Relaxed structures: SrCu2Sb2

Biaxial strain was applied to SrCu2Sb2 in the (001) plane. Positive strain is tensile. Indices refer to the conventional cell of the ordered crystal (P4/nmm). The atoms and the rest of the lattice relaxed, so that the only stress is the imposed one.

SrCu2Sb2 (P4/nmm), relaxed in rev-vdW-DF2 (CP2K):
{"group": "P4/nmm", "origin": 2, "cell": {"a": 4.637, "c": 10.852}, "sites": [["Cu", "2a", 0.25, 0.75, 0], ["Cu", "2c", 0.25, 0.25, 0.3675], ["Sb", "2b", 0.25, 0.75, 0.5], ["Sb", "2c", 0.25, 0.25, 0.1291], ["Sr", "2c", 0.25, 0.25, 0.7642]]}

SrCu2Sb2 (P4/nmm), -1% biaxial strain in the (001) plane, relaxed in r2SCAN (VASP):
{"group": "P4/nmm", "origin": 2, "cell": {"a": 4.518, "c": 10.896}, "sites": [["Cu", "2a", 0.25, 0.75, 0], ["Cu", "2c", 0.25, 0.25, 0.3655], ["Sb", "2b", 0.25, 0.75, 0.5], ["Sb", "2c", 0.25, 0.25, 0.1298], ["Sr", "2c", 0.25, 0.25, 0.7623]]}

SrCu2Sb2 (P4/nmm), -1% biaxial strain in the (001) plane, relaxed in PBEsol (VASP):
{"group": "P4/nmm", "origin": 2, "cell": {"a": 4.48, "c": 10.776}, "sites": [["Cu", "2a", 0.25, 0.75, 0], ["Cu", "2c", 0.25, 0.25, 0.365], ["Sb", "2b", 0.25, 0.75, 0.5], ["Sb", "2c", 0.25, 0.25, 0.1292], ["Sr", "2c", 0.25, 0.25, 0.7625]]}

SrCu2Sb2 (P4/nmm), -1% biaxial strain in the (001) plane, relaxed in rev-vdW-DF2 (CP2K):
{"group": "P4/nmm", "origin": 2, "cell": {"a": 4.591, "c": 10.972}, "sites": [["Cu", "2a", 0.25, 0.75, 0], ["Cu", "2c", 0.25, 0.25, 0.3651], ["Sb", "2b", 0.25, 0.75, 0.5], ["Sb", "2c", 0.25, 0.25, 0.1297], ["Sr", "2c", 0.25, 0.25, 0.7637]]}

SrCu2Sb2 (P4/nmm), -0.5% biaxial strain in the (001) plane, relaxed in r2SCAN (VASP):
{"group": "P4/nmm", "origin": 2, "cell": {"a": 4.541, "c": 10.84}, "sites": [["Cu", "2a", 0.25, 0.75, 0], ["Cu", "2c", 0.25, 0.25, 0.3663], ["Sb", "2b", 0.25, 0.75, 0.5], ["Sb", "2c", 0.25, 0.25, 0.1295], ["Sr", "2c", 0.25, 0.25, 0.7626]]}

SrCu2Sb2 (P4/nmm), -0.5% biaxial strain in the (001) plane, relaxed in PBEsol (VASP):
{"group": "P4/nmm", "origin": 2, "cell": {"a": 4.503, "c": 10.719}, "sites": [["Cu", "2a", 0.25, 0.75, 0], ["Cu", "2c", 0.25, 0.25, 0.3659], ["Sb", "2b", 0.25, 0.75, 0.5], ["Sb", "2c", 0.25, 0.25, 0.1288], ["Sr", "2c", 0.25, 0.25, 0.7627]]}

SrCu2Sb2 (P4/nmm), -0.5% biaxial strain in the (001) plane, relaxed in rev-vdW-DF2 (CP2K):
{"group": "P4/nmm", "origin": 2, "cell": {"a": 4.614, "c": 10.914}, "sites": [["Cu", "2a", 0.25, 0.75, 0], ["Cu", "2c", 0.25, 0.25, 0.366], ["Sb", "2b", 0.25, 0.75, 0.5], ["Sb", "2c", 0.25, 0.25, 0.1293], ["Sr", "2c", 0.25, 0.25, 0.764]]}

SrCu2Sb2 (P4/nmm), +0.5% biaxial strain in the (001) plane, relaxed in r2SCAN (VASP):
{"group": "P4/nmm", "origin": 2, "cell": {"a": 4.586, "c": 10.731}, "sites": [["Cu", "2a", 0.25, 0.75, 0], ["Cu", "2c", 0.25, 0.25, 0.3684], ["Sb", "2b", 0.25, 0.75, 0.5], ["Sb", "2c", 0.25, 0.25, 0.1289], ["Sr", "2c", 0.25, 0.25, 0.7629]]}

SrCu2Sb2 (P4/nmm), +0.5% biaxial strain in the (001) plane, relaxed in PBEsol (VASP):
{"group": "P4/nmm", "origin": 2, "cell": {"a": 4.548, "c": 10.607}, "sites": [["Cu", "2a", 0.25, 0.75, 0], ["Cu", "2c", 0.25, 0.25, 0.3679], ["Sb", "2b", 0.25, 0.75, 0.5], ["Sb", "2c", 0.25, 0.25, 0.1281], ["Sr", "2c", 0.25, 0.25, 0.7629]]}

SrCu2Sb2 (P4/nmm), +0.5% biaxial strain in the (001) plane, relaxed in rev-vdW-DF2 (CP2K):
{"group": "P4/nmm", "origin": 2, "cell": {"a": 4.66, "c": 10.797}, "sites": [["Cu", "2a", 0.25, 0.75, 0], ["Cu", "2c", 0.25, 0.25, 0.3684], ["Sb", "2b", 0.25, 0.75, 0.5], ["Sb", "2c", 0.25, 0.25, 0.1288], ["Sr", "2c", 0.25, 0.25, 0.7643]]}

SrCu2Sb2 (P4/nmm), +1% biaxial strain in the (001) plane, relaxed in r2SCAN (VASP):
{"group": "P4/nmm", "origin": 2, "cell": {"a": 4.609, "c": 10.675}, "sites": [["Cu", "2a", 0.25, 0.75, 0], ["Cu", "2c", 0.25, 0.25, 0.3694], ["Sb", "2b", 0.25, 0.75, 0.5], ["Sb", "2c", 0.25, 0.25, 0.1286], ["Sr", "2c", 0.25, 0.25, 0.763]]}

SrCu2Sb2 (P4/nmm), +1% biaxial strain in the (001) plane, relaxed in PBEsol (VASP):
{"group": "P4/nmm", "origin": 2, "cell": {"a": 4.571, "c": 10.554}, "sites": [["Cu", "2a", 0.25, 0.75, 0], ["Cu", "2c", 0.25, 0.25, 0.3689], ["Sb", "2b", 0.25, 0.75, 0.5], ["Sb", "2c", 0.25, 0.25, 0.1278], ["Sr", "2c", 0.25, 0.25, 0.763]]}

SrCu2Sb2 (P4/nmm), +1% biaxial strain in the (001) plane, relaxed in rev-vdW-DF2 (CP2K):
{"group": "P4/nmm", "origin": 2, "cell": {"a": 4.684, "c": 10.742}, "sites": [["Cu", "2a", 0.25, 0.75, 0], ["Cu", "2c", 0.25, 0.25, 0.3692], ["Sb", "2b", 0.25, 0.75, 0.5], ["Sb", "2c", 0.25, 0.25, 0.1283], ["Sr", "2c", 0.25, 0.25, 0.7645]]}

SrCu2Sb2 (P4/nmm), +1% biaxial strain in the (001) plane, other dimensions held, relaxed in r2SCAN (VASP):
{"group": "P4/nmm", "origin": 2, "cell": {"a": 4.609, "c": 10.788}, "sites": [["Cu", "2a", 0.25, 0.75, 0], ["Cu", "2c", 0.25, 0.25, 0.3685], ["Sb", "2b", 0.25, 0.75, 0.5], ["Sb", "2c", 0.25, 0.25, 0.1288], ["Sr", "2c", 0.25, 0.25, 0.7632]]}

SrCu2Sb2 (P4/nmm), +1% biaxial strain in the (001) plane, other dimensions held, relaxed in PBEsol (VASP):
{"group": "P4/nmm", "origin": 2, "cell": {"a": 4.571, "c": 10.663}, "sites": [["Cu", "2a", 0.25, 0.75, 0], ["Cu", "2c", 0.25, 0.25, 0.368], ["Sb", "2b", 0.25, 0.75, 0.5], ["Sb", "2c", 0.25, 0.25, 0.1281], ["Sr", "2c", 0.25, 0.25, 0.7633]]}

SrCu2Sb2 (P4/nmm), +1% biaxial strain in the (001) plane, other dimensions held, relaxed in rev-vdW-DF2 (CP2K):
{"group": "P4/nmm", "origin": 2, "cell": {"a": 4.684, "c": 10.854}, "sites": [["Cu", "2a", 0.25, 0.75, 0], ["Cu", "2c", 0.25, 0.25, 0.3686], ["Sb", "2b", 0.25, 0.75, 0.5], ["Sb", "2c", 0.25, 0.25, 0.1288], ["Sr", "2c", 0.25, 0.25, 0.7647]]}
